Crystal record: Ho14Mn3As12 (R3)

The starting structure is that of Sr14Sn3As12 (R3), with Sr replaced by Ho, and Sn replaced by Mn.

Method
VASP relaxed the atoms and the lattice in PBE, with PBE PAW potentials (Mn_pv, As, Ho_3), a 520 eV cutoff, Gaussian smearing of 0.1 eV and 3×3×3 k-points along the computed cell's own vectors. The spins are collinear and spin–orbit coupling is left out, so no moment has an orbital part. An atom's moment is the part within a sphere round it, so the atoms' moments needn't add up to the cell's. In a test, such moments on V to Ni lay typically 0.2 to 0.4 μB from measured ordered moments. In a test, a search of spin orders like the one below ended with antiparallel spins for three in four known antiferromagnets, and with parallel ones for seven in eight ferromagnets.

Computing times, on virtual CPUs of a shared Intel Xeon server
Method | k-points | Work | Runs | Total CPU time
PBE (VASP) | 3×3×3 | 1 cell of 29 atoms, relaxed | 11 | 7.6 h
A total includes any relaxation, mostly from another method's geometry, and further runs for band edges, spin states, other properties or references, whose cells and meshes can differ.

The 4f electrons of Ho are frozen in the core, as in Ho³⁺, so no computed moment includes theirs. By Hund's rules the free ion has 10 μB, from spin and orbit together, and a crystal's field can lower that. The PBE formation energy is against the pure elements, each relaxed by the same method, and has no fitted corrections. In a test on known compounds, such values lay typically 0.05 eV per atom from measured enthalpies, and over 0.18 in one case of ten. It doesn't show whether the crystal is stable against other compounds.

Structure
The crystal is trigonal, R3 (No. 146, hexagonal axes), with a = 12.058 Å, c = 15.357 Å. These and the sites are of the conventional cell, and the computed one has 29 atoms.

Element | Site | Position | Spin moment in PBE, without the 4f electrons of Ho (μB)
Mn | 3a | 0, 0, 0.9823 | 2.84
Mn | 3a | 0, 0, 0.8261 | −2.74
Mn | 3a | 0, 0, 0.6158 | 3.66
As | 9b | 0.0483, 0.2142, 0.5449 | 0.01
As | 9b | 0.4416, 0.2816, 0.1345 | 0.03
As | 9b | 0.1694, 0.2118, 0.3040 | 0.00
As | 9b | 0.0422, 0.2086, 0.0603 | 0.00
Ho | 9b | 0.2593, 0.3772, 0.1562 | −0.06
Ho | 9b | 0.4743, 0.0741, 0.0622 | 0.05
Ho | 9b | 0.2939, 0.0723, 0.2431 | −0.02
Ho | 9b | 0.5992, 0.0649, 0.3116 | −0.05
Ho | 3a | 0, 0, 0.1731 | −0.14
Ho | 3a | 0, 0, 0.4074 | −0.09

Results
Property | Method and value
Net spin moment of the 29-atom cell, without the 4f electrons of Ho | PBE gives 3.52 μB
Formation energy | PBE gives −1.048 eV/atom
Volume | PBE gives 22.23 Å³ per atom

In PBE the state given has antiparallel spins that don't cancel, and no gap or one of under 0.1 eV. Its spins started with sizes of 4 μB on Mn. The crystal was first relaxed from a start with parallel spins, and two other patterns of signs were then tried at that geometry. The lower lay 17 meV per atom of Mn below the first state, so it was relaxed in its turn and is the one given. The first had parallel spins, with a net moment of 8.37 μB for this cell. An order that wasn't tried may lie lower. The relaxation kept the symmetry of the atoms and their starting spins. Any distortions of under 0.02 Å were then averaged out.